Relaxed structures: La2ScAlO6

A uniaxial stress strained La2ScAlO6 along [100]. Positive strain is tensile. The atoms and the rest of the lattice relaxed, so that the only stress is the imposed one.

La2ScAlO6 (I4/m), -2% uniaxial strain along [100], relaxed in PBEsol (VASP):
{"group": "C2/m", "cell": {"a": 7.698, "b": 7.891, "c": 5.384, "beta": 134.15}, "sites": [["Al", "2b", 0, 0.5, 0], ["La", "4h", 0, 0.2513, 0.5], ["O", "4g", 0, 0.2597, 0], ["O", "4i", 0.1818, 0.5, 0.8832], ["O", "4i", 0.2042, 0, 0.5221], ["Sc", "2a", 0, 0, 0]]}
